Relaxed structures: ZrTaNb

Biaxial strain was applied to ZrTaNb in the (0001) plane. Positive strain is tensile. The atoms and the rest of the lattice relaxed, so that the only stress is the imposed one.

ZrTaNb (P3m1), relaxed in r2SCAN (VASP):
{"group": "P3m1", "cell": {"a": 4.755, "c": 2.987}, "sites": [["Nb", "1c", "2/3", "1/3", 0.3405], ["Ta", "1b", "1/3", "2/3", 0.5947], ["Zr", "1a", 0, 0, 0.0029]]}

ZrTaNb (P3m1), relaxed in WC (GPAW):
{"group": "P3m1", "cell": {"a": 4.711, "c": 2.954}, "sites": [["Nb", "1c", "2/3", "1/3", 0.3346], ["Ta", "1b", "1/3", "2/3", 0.601], ["Zr", "1a", 0, 0, 0.0025]]}

ZrTaNb (P3m1), relaxed in TPSS (VASP):
{"group": "P3m1", "cell": {"a": 4.749, "c": 2.971}, "sites": [["Nb", "1c", "2/3", "1/3", 0.3371], ["Ta", "1b", "1/3", "2/3", 0.5999], ["Zr", "1a", 0, 0, 0.001]]}

ZrTaNb (P3m1), relaxed in TM (VASP):
{"group": "P3m1", "cell": {"a": 4.742, "c": 2.965}, "sites": [["Nb", "1c", "2/3", "1/3", 0.3375], ["Ta", "1b", "1/3", "2/3", 0.5989], ["Zr", "1a", 0, 0, 0.0017]]}

ZrTaNb (P3m1), -1.2% biaxial strain in the (0001) plane, relaxed in r2SCAN (VASP):
{"group": "Cm", "cell": {"a": 8.137, "b": 4.698, "c": 3.024, "beta": 90.01}, "sites": [["Nb", "2a", 0.1667, 0.5, 0.66], ["Ta", "2a", 0.3333, 0, 0.405], ["Zr", "2a", 0.5, 0.5, 0.9969]]}

ZrTaNb (P3m1), -1.2% biaxial strain in the (0001) plane, relaxed in PBEsol (VASP):
{"group": "Cm", "cell": {"a": 8.045, "b": 4.646, "c": 2.993, "beta": 90.01}, "sites": [["Nb", "2a", 0.3333, 0, 0.3349], ["Ta", "2a", 0.1667, 0.5, 0.6009], ["Zr", "2a", 0, 0, 0.0024]]}

ZrTaNb (P3m1), -1.2% biaxial strain in the (0001) plane, relaxed in WC (GPAW):
{"group": "P3m1", "cell": {"a": 4.654, "c": 2.995}, "sites": [["Nb", "1b", "1/3", "2/3", 0.3344], ["Ta", "1a", 0, 0, 0.6017], ["Zr", "1c", "2/3", "1/3", 0.002]]}

ZrTaNb (P3m1), -2.4% biaxial strain in the (0001) plane, relaxed in r2SCAN (VASP):
{"group": "P3m1", "cell": {"a": 4.641, "c": 3.067}, "sites": [["Nb", "1b", "1/3", "2/3", 0.3393], ["Ta", "1a", 0, 0, 0.596], ["Zr", "1c", "2/3", "1/3", 0.0027]]}

ZrTaNb (P3m1), -2.4% biaxial strain in the (0001) plane, relaxed in PBEsol (VASP):
{"group": "Cm", "cell": {"a": 7.947, "b": 4.589, "c": 3.037, "beta": 90.02}, "sites": [["Nb", "2a", 0.3333, 0, 0.3344], ["Ta", "2a", 0.1667, 0.5, 0.6028], ["Zr", "2a", 0, 0, 0.0009]]}

ZrTaNb (P3m1), -2.4% biaxial strain in the (0001) plane, relaxed in WC (GPAW):
{"group": "P3m1", "cell": {"a": 4.598, "c": 3.039}, "sites": [["Nb", "1c", "2/3", "1/3", 0.334], ["Ta", "1b", "1/3", "2/3", 0.6032], ["Zr", "1a", 0, 0, 0.0009]]}

ZrTaNb (P3m1), -3.6% biaxial strain in the (0001) plane, relaxed in r2SCAN (VASP):
{"group": "P3m1", "cell": {"a": 4.584, "c": 3.117}, "sites": [["Nb", "1c", "2/3", "1/3", 0.3384], ["Ta", "1b", "1/3", "2/3", 0.5979], ["Zr", "1a", 0, 0, 0.0018]]}

ZrTaNb (P3m1), -3.6% biaxial strain in the (0001) plane, relaxed in PBEsol (VASP):
{"group": "Cm", "cell": {"a": 7.85, "b": 4.533, "c": 3.087, "beta": 90.01}, "sites": [["Nb", "2a", 0.1667, 0.5, 0.3343], ["Ta", "2a", 0.3333, 0, 0.605], ["Zr", "2a", 0, 0, 0.9988]]}

ZrTaNb (P3m1), -3.6% biaxial strain in the (0001) plane, relaxed in WC (GPAW):
{"group": "P3m1", "cell": {"a": 4.541, "c": 3.089}, "sites": [["Nb", "1c", "2/3", "1/3", 0.3339], ["Ta", "1b", "1/3", "2/3", 0.6053], ["Zr", "1a", 0, 0, 0.9989]]}

ZrTaNb (P3m1), -3.6% biaxial strain in the (0001) plane, relaxed in TPSS (VASP):
{"group": "Cm", "cell": {"a": 7.93, "b": 4.578, "c": 3.094, "beta": 90.02}, "sites": [["Nb", "2a", "1/6", 0.5, 0.6648], ["Ta", "2a", 0.3333, 0, 0.3954], ["Zr", "2a", 0.5, 0.5, 0.0016]]}

ZrTaNb (P3m1), -3.6% biaxial strain in the (0001) plane, relaxed in TM (VASP):
{"group": "P3m1", "cell": {"a": 4.571, "c": 3.085}, "sites": [["Nb", "1c", "2/3", "1/3", 0.3359], ["Ta", "1b", "1/3", "2/3", 0.6023], ["Zr", "1a", 0, 0, 0.9999]]}

ZrTaNb (P3m1), -3.6% biaxial strain in the (0001) plane, other dimensions held, relaxed in r2SCAN (VASP):
{"group": "P3m1", "cell": {"a": 4.584, "c": 2.986}, "sites": [["Nb", "1c", "2/3", "1/3", 0.3324], ["Ta", "1b", "1/3", "2/3", 0.6011], ["Zr", "1a", 0, 0, 0.0047]]}

ZrTaNb (P3m1), -3.6% biaxial strain in the (0001) plane, other dimensions held, relaxed in PBEsol (VASP):
{"group": "Cm", "cell": {"a": 7.85, "b": 4.533, "c": 2.954, "beta": 90.0}, "sites": [["Nb", "2a", 0.1667, 0.5, 0.6719], ["Ta", "2a", 0.3333, 0, 0.393], ["Zr", "2a", 0.5, 0.5, 0.997]]}

ZrTaNb (P3m1), -3.6% biaxial strain in the (0001) plane, other dimensions held, relaxed in WC (GPAW):
{"group": "P3m1", "cell": {"a": 4.541, "c": 2.955}, "sites": [["Nb", "1c", "2/3", "1/3", 0.3277], ["Ta", "1b", "1/3", "2/3", 0.6081], ["Zr", "1a", 0, 0, 0.0024]]}
